Relaxed structures: PuO2

The amount of P in PuO2 was varied, by putting it in place of one O atom in cells of 48, 24 and 12 atoms. In each cell the atoms and the lattice relaxed.

PuO2 (Fm-3m), spin-polarized, relaxed in r2SCAN:
{"group": "Fm-3m", "cell": {"a": 5.376}, "sites": [["O", "8c", 0.25, 0.25, 0.25], ["Pu", "4a", 0, 0, 0]]}

P substituting for O in PuO2 (Fm-3m), 3.12% P, spin-polarized, relaxed in PBEsol:
{"group": "I-43m", "cell": {"a": 10.699}, "sites": [["O", "6b", 0, 0, 0.5], ["O", "8c", 0.2463, 0.2463, 0.7537], ["O", "12d", 0, 0.25, 0.5], ["O", "12e", 0, 0, 0.2563], ["O", "24g", 0.003, 0.2522, 0.2522], ["P", "2a", 0, 0, 0], ["Pu", "8c", 0.135, 0.135, 0.135], ["Pu", "24g", 0.1231, 0.1231, 0.6246]]}

P substituting for O in PuO2 (Fm-3m), 3.12% P, spin-polarized, relaxed in PBEsol+U:
{"group": "I-43m", "cell": {"a": 10.846}, "sites": [["O", "6b", 0, 0, 0.5], ["O", "8c", 0.2428, 0.2428, 0.7572], ["O", "12d", 0, 0.25, 0.5], ["O", "12e", 0, 0, 0.2559], ["O", "24g", 0.0067, 0.2534, 0.2534], ["P", "2a", 0, 0, 0], ["Pu", "8c", 0.1365, 0.1365, 0.1365], ["Pu", "24g", 0.1227, 0.1227, 0.6246]]}

P substituting for O in PuO2 (Fm-3m), 6.25% P, spin-polarized, relaxed in PBEsol:
{"group": "F-43m", "cell": {"a": 10.764}, "sites": [["O", "4b", 0, 0, 0.5], ["O", "4c", 0.25, 0.25, 0.25], ["O", "4d", 0.25, 0.25, 0.75], ["O", "24f", 0, 0, 0.2551], ["O", "24g", 0.0022, 0.25, 0.75], ["P", "4a", 0, 0, 0], ["Pu", "16e", 0.1243, 0.1243, 0.3757], ["Pu", "16e", 0.1311, 0.1311, 0.8689]]}

P substituting for O in PuO2 (Fm-3m), 6.25% P, spin-polarized, relaxed in PBEsol+U (doubtful: the cells may be in different spin or electronic states, so their differences needn't come from the stated change):
{"group": "F-43m", "cell": {"a": 10.97}, "sites": [["O", "4a", 0, 0, 0], ["O", "4b", 0, 0, 0.5], ["O", "4c", 0.25, 0.25, 0.25], ["O", "24f", 0, 0, 0.2594], ["O", "24g", 0.0086, 0.25, 0.75], ["P", "4d", 0.25, 0.25, 0.75], ["Pu", "16e", 0.1175, 0.1175, 0.6175], ["Pu", "16e", 0.1249, 0.1249, 0.1249]]}

P substituting for O in PuO2 (Fm-3m), 12.5% P, spin-polarized, relaxed in PBEsol:
{"group": "P-43m", "cell": {"a": 5.445}, "sites": [["O", "1b", 0.5, 0.5, 0.5], ["O", "3c", 0, 0.5, 0.5], ["O", "3d", 0, 0, 0.5], ["P", "1a", 0, 0, 0], ["Pu", "4e", 0.2613, 0.2613, 0.2613]]}

P substituting for O in PuO2 (Fm-3m), 12.5% P, spin-polarized, relaxed in PBEsol+U (doubtful: the cells may be in different spin or electronic states, so their differences needn't come from the stated change):
{"group": "P-43m", "cell": {"a": 5.6}, "sites": [["O", "1b", 0.5, 0.5, 0.5], ["O", "3c", 0, 0.5, 0.5], ["O", "3d", 0, 0, 0.5], ["P", "1a", 0, 0, 0], ["Pu", "4e", 0.269, 0.269, 0.269]]}

P substituting for O in PuO2 (Fm-3m), 12.5% P, spin-polarized, relaxed in r2SCAN:
{"group": "P-43m", "cell": {"a": 5.537}, "sites": [["O", "1b", 0.5, 0.5, 0.5], ["O", "3c", 0, 0.5, 0.5], ["O", "3d", 0, 0, 0.5], ["P", "1a", 0, 0, 0], ["Pu", "4e", 0.2622, 0.2622, 0.2622]]}
